Computed properties of Co2CuAl (C2/c)

The starting structure is that of Cu (Fm-3m), with 1/2 of the Cu replaced by Co and 1/4 of the Cu replaced by Al in one ordered arrangement.

We optimised the atoms and lattice with plane-wave PBEsol, keeping the symmetry. We then ran r2SCAN on the result. For comparison we relaxed it with the machine-learned potential MACE-MPA-0.

Computing times, on virtual CPUs of a shared Intel Xeon (Granite Rapids) server
Method | k-points | One run
PBEsol | 9×9×9 | 66 s on 12 CPUs
r2SCAN | 9×9×9 | 1.9 min on 8 CPUs
MACE-MPA-0 | n/a | under 1 s on 1 CPU
One run is the wall time to compute the 8-atom cell from scratch, at fixed geometry with those k-points, plus any analysis of its bands, orbitals and charges, which differs between methods.

The density of states is a broadened average over interpolated bands, and can be 20% or more from the value at the Fermi level itself. The spins were started parallel, and another order may lie lower.

The crystal is monoclinic (C2/c). Its primitive cell in JSON:
{"lattice_angstrom": [[4.3261, -2.5108, -0.0815], [4.3261, 2.5108, -0.0815], [-1.5185, 0.0, 4.1717]], "species": ["Al", "Al", "Co", "Co", "Co", "Co", "Cu", "Cu"], "fractional": [[0.353, 0.647, 0.75], [0.647, 0.353, 0.25], [0.365, 0.14, 0.748], [0.86, 0.635, 0.752], [0.14, 0.365, 0.248], [0.635, 0.86, 0.252], [0.8666, 0.1334, 0.75], [0.1334, 0.8666, 0.25]]}

Property | PBEsol | MACE-MPA-0 | r2SCAN
Formation energy (eV/atom) | −0.105 | −0.114 | n/a
Spin moment per atom (μB) | 0.52 | n/a | 0.77
Volume per atom (Å³) | 11.25 | 11.65 | n/a
Bulk modulus (GPa) | n/a | 157 | n/a
Density of states at E_F (states/eV per atom) | 1.06 | n/a | 0.54

It has no band gap in PBEsol, and the states at the Fermi level are mainly Co d. The force field EAM disagrees on the bulk modulus, giving 88 GPa.

At 0 K, MACE-MPA-0 finds no imaginary vibration in a supercell of 64 atoms.